Relaxed structures: Sr2ZnPAs

The outermost plane of P on both faces of a (100) film of Sr2ZnPAs was replaced by N, Sb or Bi. The film has 20 atoms in its cell. They relaxed, at the in-plane lattice that an earlier step gave it.

A (100) film of Sr2ZnPAs, about 14 Å thick (on the ordered crystal's own axes), relaxed in PBEsol:
20
Lattice="4.1941 0 0 0 9.0859 0 0 0 24.5461" pbc="T T F"
P 1.049 1.21 6.278
Sr 3.146 8.271 6.738
Sr 3.146 3.235 6.751
As 1.049 5.773 7.477
Zn 1.049 1.293 8.559
Zn 3.146 5.709 8.828
As 3.146 1.312 9.946
Sr 1.049 7.805 10.64
Sr 1.049 3.684 10.887
P 3.146 5.712 11.076
P 1.049 8.273 13.47
Sr 3.146 1.215 13.659
Sr 3.146 6.18 13.906
As 1.049 3.587 14.6
Zn 1.049 8.276 15.718
Zn 3.146 3.606 15.987
As 3.146 8.212 17.069
Sr 1.049 1.665 17.795
Sr 1.049 5.714 17.809
P 3.146 3.69 18.269

A (100) film of Sr2ZnPAs, about 14 Å thick (on the ordered crystal's own axes), with N for the outermost P, relaxed in PBEsol:
20
Lattice="4.1941 0 0 0 9.0859 0 0 0 24.9928" pbc="T T F"
N 1.049 1.53 7.091
Sr 3.146 3.158 7.241
Sr 3.146 8.8 7.15
As 1.049 6.208 7.644
Zn 1.049 1.414 8.968
Zn 3.146 5.972 8.961
As 3.146 1.333 10.322
Sr 1.049 7.81 10.889
Sr 1.049 3.741 11.24
P 3.146 5.733 11.23
Sr 3.146 1.158 13.752
P 1.049 8.252 13.763
Sr 3.146 6.175 14.104
As 1.049 3.566 14.671
Zn 3.146 3.485 16.024
Zn 1.049 8.013 16.031
As 3.146 7.778 17.349
Sr 1.049 1.741 17.752
Sr 1.049 5.185 17.842
N 3.146 3.37 17.902

A (100) film of Sr2ZnPAs, about 14 Å thick (on the ordered crystal's own axes), with Sb for the outermost P, relaxed in PBEsol:
20
Lattice="4.1941 0 0 0 9.0859 0 0 0 24.9928" pbc="T T F"
Sb 1.049 1.105 5.759
Sr 3.146 3.313 6.834
Sr 3.146 8.009 6.878
As 1.049 5.647 7.748
Zn 1.049 1.143 8.366
Zn 3.146 5.64 9.097
As 3.146 1.187 9.731
Sr 1.049 3.577 10.773
Sr 1.049 7.781 10.833
P 3.146 5.595 11.335
P 1.049 8.39 13.658
Sr 3.146 1.323 14.22
Sr 3.146 6.204 14.159
As 1.049 3.713 15.261
Zn 1.049 8.345 15.896
Zn 3.146 3.757 16.627
As 3.146 8.338 17.245
Sr 1.049 5.976 18.115
Sr 1.049 1.587 18.158
Sb 3.146 3.795 19.234

A (100) film of Sr2ZnPAs, about 14 Å thick (on the ordered crystal's own axes), with Bi for the outermost P, relaxed in PBEsol:
20
Lattice="4.1941 0 0 0 9.0859 0 0 0 24.9928" pbc="T T F"
Bi 1.049 1.097 5.576
Sr 3.146 3.329 6.828
Sr 3.146 7.986 6.882
As 1.049 5.641 7.757
Zn 1.049 1.13 8.286
Zn 3.146 5.637 9.107
As 3.146 1.168 9.654
Sr 1.049 3.556 10.732
Sr 1.049 7.776 10.826
P 3.146 5.574 11.343
P 1.049 8.412 13.65
Sr 3.146 6.21 14.167
Sr 3.146 1.343 14.261
As 1.049 3.731 15.338
Zn 1.049 8.348 15.886
Zn 3.146 3.77 16.707
As 3.146 8.344 17.235
Sr 1.049 5.999 18.111
Sr 1.049 1.57 18.164
Bi 3.146 3.802 19.417
